Relaxed structures: Fe2GeO5

Films of Fe2GeO5 with (001) faces were cut to different thicknesses. Each has the bulk's composition, and bare surfaces. Indices refer to the conventional cell of the ordered crystal (Cmcm). The in-plane lattice was held at the bulk's, and all atoms relaxed.

Fe2GeO5 (Cmcm), spin-polarized, relaxed in PBEsol:
{"group": "Cmcm", "cell": {"a": 3.723, "b": 9.833, "c": 9.449}, "sites": [["Fe", "8f", 0, 0.1238, 0.5792], ["Ge", "4c", 0, 0.2024, 0.25], ["O", "4c", 0, 0.2456, 0.75], ["O", "8f", 0, 0.0714, 0.1133], ["O", "8f", 0, 0.3359, 0.0976]]}

The (001) surface of Fe2GeO5 (Cmcm), 4.7 Å film, spin-polarized, relaxed in r2SCAN:
8
Lattice="5.2657 0.0038 0 -1.3176 3.4806 0 0 0 16.2278" pbc="T T F"
O 0.641 0.243 6.745
O 3.129 1.185 6.776
Fe 2.946 3.105 6.837
Ge 1.749 0.662 8.114
O 1.497 2.556 8.114
Fe 2.946 3.105 9.39
O 0.641 0.243 9.483
O 3.129 1.185 9.452

The (001) surface of Fe2GeO5 (Cmcm), 4.7 Å film, spin-polarized, relaxed in PBEsol:
8
Lattice="5.2558 -0.0006 0 -1.318 3.4816 0 0 0 16.2278" pbc="T T F"
O 0.608 0.23 6.734
O 3.158 1.196 6.803
Fe 2.938 3.103 6.925
Ge 1.739 0.658 8.114
O 1.49 2.554 8.114
Fe 2.938 3.103 9.303
O 3.158 1.196 9.424
O 0.608 0.23 9.494

The (001) surface of Fe2GeO5 (Cmcm), 9.4 Å film, spin-polarized, relaxed in r2SCAN:
16
Lattice="5.2657 0.0038 0 -1.3176 3.4806 0 0 0 20.9526" pbc="T T F"
O 0.56 0.212 6.618
O 3.185 1.206 6.932
Fe 2.912 3.092 6.947
Ge 1.665 0.63 7.994
O 1.408 2.523 7.982
O 0.452 0.171 9.298
O 2.765 1.047 9.606
Fe 2.678 3.004 9.89
Fe 1.27 0.481 11.063
O 1.183 2.438 11.346
O 3.496 3.313 11.655
O 2.54 0.962 12.97
Ge 2.283 2.854 12.959
Fe 1.036 0.392 14.006
O 0.763 2.278 14.02
O 3.388 3.272 14.334

The (001) surface of Fe2GeO5 (Cmcm), 9.4 Å film, spin-polarized, relaxed in PBEsol:
16
Lattice="5.2558 -0.0006 0 -1.318 3.4816 0 0 0 20.9526" pbc="T T F"
O 0.65 0.246 6.608
O 3.296 1.248 6.937
Fe 3.018 3.133 6.999
Ge 1.764 0.668 8.008
O 1.499 2.558 7.961
O 0.461 0.174 9.23
O 2.794 1.058 9.613
Fe 2.71 3.016 9.927
Fe 1.228 0.465 11.025
O 1.143 2.423 11.34
O 3.477 3.307 11.723
Ge 2.174 2.813 12.945
O 2.439 0.923 12.991
Fe 0.92 0.348 13.953
O 0.642 2.233 14.015
O 3.287 3.235 14.345

The (001) surface of Fe2GeO5 (Cmcm), 14.2 Å film, spin-polarized, relaxed in r2SCAN:
24
Lattice="5.2657 0.0038 0 -1.3176 3.4806 0 0 0 25.6774" pbc="T T F"
O 0.583 0.221 6.559
O 3.209 1.215 6.874
Fe 2.936 3.101 6.885
Ge 1.686 0.638 7.94
O 1.433 2.532 7.921
O 0.479 0.181 9.238
O 2.776 1.051 9.552
Fe 2.708 3.015 9.796
Fe 1.285 0.486 11.04
O 1.146 2.423 11.33
O 3.5 3.315 11.547
O 2.497 0.945 12.839
Ge 2.286 2.855 12.839
O 3.5 3.315 14.13
O 1.146 2.423 14.348
Fe 1.285 0.486 14.637
Fe 2.708 3.015 15.881
O 2.776 1.051 16.126
O 0.479 0.181 16.44
Ge 1.686 0.638 17.738
O 1.433 2.532 17.757
O 3.209 1.215 18.803
Fe 2.936 3.101 18.792
O 0.583 0.221 19.119

The (001) surface of Fe2GeO5 (Cmcm), 14.2 Å film, spin-polarized, relaxed in PBEsol:
24
Lattice="5.2558 -0.0006 0 -1.318 3.4816 0 0 0 25.6774" pbc="T T F"
O 0.567 0.215 6.611
O 3.212 1.216 6.899
Fe 2.924 3.097 6.953
O 1.428 2.531 7.943
Ge 1.698 0.643 7.983
O 0.508 0.192 9.289
O 2.788 1.055 9.58
Fe 2.719 3.02 9.752
Fe 1.279 0.484 11.076
O 1.097 2.405 11.347
O 3.488 3.311 11.543
O 2.452 0.928 12.839
Ge 2.274 2.851 12.839
O 3.488 3.311 14.134
O 1.097 2.405 14.331
Fe 1.279 0.484 14.601
Fe 2.719 3.02 15.925
O 2.788 1.055 16.097
O 0.508 0.192 16.388
Ge 1.698 0.643 17.694
O 1.428 2.531 17.734
Fe 2.924 3.097 18.724
O 3.212 1.216 18.779
O 0.567 0.215 19.066
